Relaxed structures: Ca2Ti2SnO8

In Ca2Ti2SnO8, a fraction x of the Ca atoms was replaced by Sr. Every composition used one cell of 13 atoms with 2 of these sites, and the atoms and the lattice relaxed.

SrCaTi2SnO8 (Cm), relaxed in PBEsol:
{"group": "Cm", "cell": {"a": 11.445, "b": 6.113, "c": 5.283, "beta": 110.91}, "sites": [["Ca", "2a", 0.2258, 0.5, 0.6731], ["O", "2a", 0.0982, 0, 0.9126], ["O", "2a", 0.1013, 0.5, 0.9457], ["O", "2a", 0.4001, 0, 0.0361], ["O", "2a", 0.4005, 0.5, 0.0869], ["O", "4b", 0.1021, 0.233, 0.3827], ["O", "4b", 0.3946, 0.2805, 0.6265], ["Sn", "2a", 0.4998, 0.5, 0.4991], ["Sr", "2a", 0.2787, 0, 0.331], ["Ti", "4b", 0.0011, 0.2686, 0.9985]]}

SrCaTi2SnO8 (Cm), relaxed in r2SCAN:
{"group": "Cm", "cell": {"a": 11.508, "b": 6.14, "c": 5.284, "beta": 110.93}, "sites": [["Ca", "2a", 0.2254, 0.5, 0.6728], ["O", "2a", 0.0977, 0, 0.9111], ["O", "2a", 0.1011, 0.5, 0.9467], ["O", "2a", 0.4003, 0, 0.0347], ["O", "2a", 0.4009, 0.5, 0.0885], ["O", "4b", 0.101, 0.232, 0.3833], ["O", "4b", 0.3959, 0.2813, 0.6261], ["Sn", "2a", 0.4998, 0.5, 0.4992], ["Sr", "2a", 0.2789, 0, 0.3313], ["Ti", "4b", 0.0011, 0.2686, 0.9984]]}
